Relaxed structures: In2Sn

Films of In2Sn were cut with (001), (100) or (110) faces. Each has the bulk's composition, and bare surfaces. Indices refer to the conventional cell of the ordered crystal (C2/m). On the cubic axes of the simpler crystal in which In and Sn aren't told apart, (001) is of the type {210}, (100) is of the type {110} and (110) is of the type {311}. The in-plane lattice was held at the bulk's, and all atoms relaxed.

In2Sn (C2/m), relaxed in PBEsol (VASP):
{"group": "C2/m", "cell": {"a": 10.356, "b": 4.619, "c": 6.765, "beta": 105.77}, "sites": [["In", "4i", 0.0004, 0, 0.248], ["In", "4i", 0.1673, 0.5, 0.0831], ["Sn", "4i", 0.1664, 0.5, 0.5836]]}

The (001) surface of In2Sn (C2/m), 13.0 Å film, relaxed in PBEsol (VASP):
12
Lattice="5.6693 -0.0021 0 -1.8822 4.221 0 0 0 24.9378" pbc="T T F"
Sn -0.373 2.364 6.912
In 2.487 3.639 7.407
In 1.669 0.744 8.654
In 4.45 1.984 9.799
In 1.744 3.308 10.807
Sn 0.797 0.355 11.817
Sn 3.636 1.621 13.12
In 0.807 2.89 14.131
In 3.77 4.211 15.139
In 2.763 1.232 16.284
In 0.064 2.559 17.531
Sn 2.923 3.834 18.025

The (100) surface of In2Sn (C2/m), 10.0 Å film, relaxed in PBEsol (VASP):
12
Lattice="4.6217 0 0 0 6.7625 0 0 0 21.3172" pbc="T T F"
In 0 5.359 6.516
Sn 0 2.024 7.213
In 2.311 0.169 7.89
In 2.311 3.784 8.203
In 0 5.445 9.814
Sn 0 2.182 10.208
Sn 2.311 0.375 11.109
In 2.311 3.875 11.503
In 0 5.536 13.115
In 0 2.389 13.427
Sn 2.311 0.534 14.105
In 2.311 3.961 14.801

The (110) surface of In2Sn (C2/m), 8.4 Å film, relaxed in PBEsol (VASP):
12
Lattice="6.7625 -0.0038 0 -1.4048 5.4925 0 0 0 19.9838" pbc="T T F"
In 5.055 4.646 6.7
Sn 1.816 4.532 6.887
In 1.528 1.6 7.676
In 4.914 1.759 7.703
In 0.097 4.344 9.493
Sn 3.445 4.367 9.495
In -0.1 1.478 10.49
Sn 3.315 1.45 10.489
In 1.845 4.059 12.281
In 5.232 4.218 12.307
Sn 4.943 1.285 13.097
In 1.704 1.172 13.284

The (110) surface of In2Sn (C2/m), 8.4 Å film, relaxed in r2SCAN (VASP):
12
Lattice="6.7616 0.2715 0 -1.1809 5.5717 0 0 0 19.9838" pbc="T T F"
In 4.963 4.828 6.623
Sn 1.737 4.58 6.949
In 1.155 1.594 7.542
In 4.538 1.887 7.554
Sn 3.6 4.577 9.455
In 0.268 4.464 9.578
In -0.034 1.503 10.406
Sn 3.396 1.661 10.529
In -0.921 4.372 12.442
In 2.458 4.351 12.429
Sn 5.259 1.657 13.035
In 2.032 1.41 13.361
